Relaxed structures: La3Cu4P4O2

One point defect at a time was put into La3Cu4P4O2: Cu-on-P antisite (4-fold site); P vacancy (5-fold site); P-on-Cu antisite. The perfect cell has 26 atoms. Its lattice was held, and the atoms relaxed.

La3Cu4P4O2 (I4/mmm), relaxed in r2SCAN+D3(BJ)-ATM:
{"group": "I4/mmm", "cell": {"a": 4.023, "c": 26.781}, "sites": [["Cu", "8g", 0, 0.5, 0.0933], ["La", "2a", 0, 0, 0], ["La", "4e", 0, 0, 0.2963], ["O", "4d", 0, 0.5, 0.25], ["P", "4e", 0, 0, 0.1373], ["P", "4e", 0, 0, 0.4583]]}

A neutral Cu-on-P antisite (4-fold site) in La3Cu4P4O2 (I4/mmm), 26-atom cell, relaxed in r2SCAN:
26
Lattice="-4.0397 4.0397 0 -4.0397 -4.0397 0 2.0198 2.0198 13.4639" pbc="T T T"
P -2.02 -2.02 1.253
P -2.02 2.02 1.254
Cu -4.04 -1.852 2.448
Cu -5.892 0 2.448
Cu -2.187 0 2.448
Cu -4.04 1.852 2.448
Cu 0 0 3.475
P -4.04 0 3.87
La -2.02 2.02 5.544
La -2.02 -2.02 5.551
O -2.004 0.002 6.751
O -4.037 2.036 6.751
O -0.002 2.004 6.751
O -2.036 4.037 6.751
La -4.04 0 8.002
La 0 0 8.042
P -2.02 -2.02 9.739
P -2.02 2.02 9.82
Cu -2.024 -0.028 10.916
Cu -4.067 2.016 10.916
Cu 0.028 2.024 10.916
Cu -2.016 4.067 10.916
P -4.04 0 12.367
P 0 0 12.367
La -2.02 2.02 13.29
La -2.02 -2.02 13.46

A neutral Cu-on-P antisite (4-fold site) in La3Cu4P4O2 (I4/mmm), 26-atom cell, relaxed in PBEsol:
26
Lattice="-3.9928 3.9928 0 -3.9928 -3.9928 0 1.9964 1.9964 13.2818" pbc="T T T"
La 0 0 0.003
P -1.996 -1.996 1.221
P -1.996 1.996 1.221
Cu -3.993 -1.842 2.419
Cu -5.834 0 2.419
Cu -2.151 0 2.419
Cu -3.993 1.842 2.419
Cu 0 0 3.486
P -3.993 0 3.835
La -1.996 -1.996 5.457
La -1.996 1.996 5.451
O -1.982 0.002 6.658
O -3.991 2.011 6.658
O -0.002 1.982 6.658
O -2.011 3.991 6.658
La -3.993 0 7.906
La 0 0 7.942
P -1.996 -1.996 9.578
P -1.996 1.996 9.649
Cu -1.999 -0.024 10.781
Cu -4.017 1.994 10.781
Cu 0.024 1.999 10.781
Cu -1.994 4.017 10.781
P -3.993 0 12.176
P 0 0 12.175
La -1.996 1.996 13.133

A neutral P vacancy (5-fold site) in La3Cu4P4O2 (I4/mmm), 26-atom cell, relaxed in r2SCAN:
25
Lattice="-4.0397 4.0397 0 -4.0397 -4.0397 0 2.0198 2.0198 13.4639" pbc="T T T"
La -4.04 0 0.032
La 0 0 0.037
P -2.02 -2.02 0.985
P -2.02 2.02 1.269
Cu -3.949 -2.018 2.512
Cu -2.022 -0.091 2.512
Cu -6.057 0.091 2.512
Cu -4.13 2.018 2.512
P -4.04 0 3.692
P 0 0 3.683
La -2.02 -2.02 5.478
La -2.02 2.02 5.468
O -2.011 0.001 6.741
O -4.039 2.028 6.741
O -0.001 2.011 6.741
O -2.028 4.039 6.741
La -4.04 0 7.923
La 0 0 7.99
P -2.02 -2.02 9.894
P -2.02 2.02 9.899
Cu -2.169 -0.001 10.865
Cu -4.041 1.871 10.865
Cu 0.001 2.169 10.865
Cu -1.871 4.041 10.865
P -4.04 0 12.426

A neutral P vacancy (5-fold site) in La3Cu4P4O2 (I4/mmm), 26-atom cell, relaxed in PBEsol:
25
Lattice="-3.9928 3.9928 0 -3.9928 -3.9928 0 1.9964 1.9964 13.2818" pbc="T T T"
La -3.993 0 0.015
La 0 0 0.018
P -1.996 -1.996 0.976
P -1.996 1.996 1.226
Cu -3.918 -1.995 2.466
Cu -1.998 -0.075 2.466
Cu -5.988 0.075 2.466
Cu -4.068 1.995 2.466
P 0 0 3.649
P -3.993 0 3.655
La -1.996 -1.996 5.396
La -1.996 1.996 5.389
O -1.99 0.001 6.652
O -3.992 2.003 6.652
O -0.001 1.99 6.652
O -2.003 3.992 6.652
La -3.993 0 7.853
La 0 0 7.902
P -1.996 -1.996 9.733
P -1.996 1.996 9.738
Cu -2.04 -0.001 10.753
Cu -3.994 1.953 10.753
Cu 0.001 2.04 10.753
Cu -1.953 3.994 10.753
P -3.993 0 12.195

A neutral P-on-Cu antisite in La3Cu4P4O2 (I4/mmm), 26-atom cell, relaxed in r2SCAN:
26
Lattice="-4.0397 4.0397 0 -4.0397 -4.0397 0 2.0198 2.0198 13.4639" pbc="T T T"
P -1.956 2.019 0.977
P -2.066 -2.02 1.112
Cu -4.14 -2.017 2.475
Cu -6.009 -0.257 2.456
Cu -1.973 0.258 2.459
P -4.864 2.021 2.964
P -3.932 0.093 3.592
P -3.93 3.95 3.587
La -2.047 -2.019 5.64
La -2.047 2.021 5.582
O -2.037 0.012 6.778
O -4.045 2.021 6.789
O -0.038 2.021 6.767
O -2.039 4.03 6.778
La -4.055 0.001 8.062
La -0.015 0 8.064
P -6.009 2.017 9.723
P -1.967 2.022 9.736
Cu -1.971 -0.004 10.896
Cu 0.048 1.983 10.912
Cu -3.999 2.055 10.911
Cu -1.99 4.043 10.917
P -3.945 -0.001 12.199
P -3.976 4.039 12.247
La -5.991 1.997 13.421
La -1.951 2.041 13.411

A neutral P-on-Cu antisite in La3Cu4P4O2 (I4/mmm), 26-atom cell, relaxed in PBEsol:
26
Lattice="-3.9928 3.9928 0 -3.9928 -3.9928 0 1.9964 1.9964 13.2818" pbc="T T T"
La -3.98 0.05 0.01
La -3.98 3.944 0.008
P -1.928 1.997 1.034
P -2.219 -1.996 1.168
Cu -5.985 -0.079 2.492
Cu -1.991 0.08 2.492
Cu -4.16 -1.998 2.577
P -4.489 1.998 2.568
P -3.952 0.022 3.664
P -3.952 3.971 3.668
La -5.944 1.998 5.447
La -1.972 1.996 5.462
O -3.964 -1.996 6.633
O -5.964 0.002 6.644
O -1.97 -0.001 6.647
O -3.964 1.997 6.667
La -3.966 -0.004 7.918
La -3.964 3.998 7.918
P -5.946 1.992 9.563
P -1.952 2.001 9.561
Cu -1.964 0.001 10.758
Cu -3.954 2.014 10.762
Cu 0.038 1.979 10.765
Cu -1.98 3.992 10.766
P -3.938 0 12.053
P -3.98 3.992 12.097

A neutral P-on-Cu antisite in La3Cu4P4O2 (I4/mmm), 26-atom cell, relaxed in r2SCAN+D3(BJ)-ATM:
26
Lattice="-4.0235 4.0235 0 -4.0235 -4.0235 0 2.0117 2.0117 13.3903" pbc="T T T"
P -1.955 2.012 1.004
P -2.122 -2.011 1.122
Cu -4.163 -2.01 2.517
Cu -6.008 -0.21 2.472
Cu -1.986 0.21 2.472
P -4.767 2.012 2.831
P -3.94 0.063 3.604
P -3.94 3.961 3.602
La -6.026 2.012 5.548
La -2.011 2.012 5.526
O -2.006 0.006 6.717
O -4.009 2.012 6.733
O -0.005 2.012 6.703
O -2.007 4.019 6.717
La -4.015 -0.001 8
La -4.015 4.026 8
P -5.982 2.009 9.664
P -1.957 2.015 9.671
Cu -1.968 -0.001 10.853
Cu -3.979 2.043 10.858
Cu 0.048 1.98 10.86
Cu -1.988 4.026 10.855
P -3.944 0 12.147
P -3.978 4.023 12.19
La -5.99 1.973 13.381
La -1.966 2.05 13.377
